La2LuY3Bi6 (C2/m)

This crystal was derived from LaYBi2 (R-3m) by replacing 33.3% of the La by Lu in an ordered pattern.

Method
r2SCAN: meta-GGA DFT, gave the structure
PBEsol: plane-wave DFT, relaxed for itself
r2SCAN+SOC: meta-GGA DFT, relaxed for itself

Computing times, on virtual CPUs of a shared AMD EPYC server
Method | k-points | One run
r2SCAN | 5×5×5 | 82 s on 2 CPUs
PBEsol | 5×5×5 | 94 s on 1 CPU
r2SCAN+SOC | 5×5×5 | 1.8 min on 8 CPUs
HSE06 | 5×5×5 | 97 s on 12 CPUs
HISS | 5×5×5 | 69 s on 12 CPUs
One run is the wall time to compute the 12-atom cell from scratch, at fixed geometry with those k-points, plus any analysis of its bands, orbitals and charges, which differs between methods.

The density of states is a broadened average over interpolated bands, and can be 20% or more from the value at the Fermi level itself.

Structure
The crystal is monoclinic (C2/m). Its primitive cell in POSCAR format:
La2LuY3Bi6
1.0
-2.2726 7.4162 1.3121
6.8094 -0.0034 -3.9314
0.0004 -0.0017 -7.8621
Y Lu La Bi
3 1 2 6
Direct
0.5 0.8296 0.3407
0.5 0.1704 0.6593
0.5 0.5 0
0 0 0
0 0.3345 0.331
0 0.6655 0.669
0.2585 0.7639 0
0.2557 0.0848 0.3234
0.2557 0.4081 0.6766
0.7443 0.5919 0.3234
0.7443 0.9152 0.6766
0.7415 0.2361 0

Stability
At 0 K, r2SCAN finds no imaginary vibration at the zone centre. Its r2SCAN energy of mixing from LaYBi2 and LuYBi2 in the R-3m structure is +11 meV/atom.

Properties
Property | Method and value
Formation energy (eV/atom) | r2SCAN gives −1.150, PBEsol gives −0.951, r2SCAN+SOC gives −1.131
Volume per atom (Å³) | r2SCAN gives 33.08, PBEsol gives 31.73, r2SCAN+SOC gives 32.85
Bulk modulus (GPa) | PBEsol gives 57
Density of states within 0.4 eV of E_F (states/eV per atom) | r2SCAN gives 0.12, PBEsol gives 0.18, r2SCAN+SOC gives 0.17

It has no band gap in r2SCAN, and the states at the Fermi level are mainly Bi p and Y d. It has none in HSE06 or HISS either.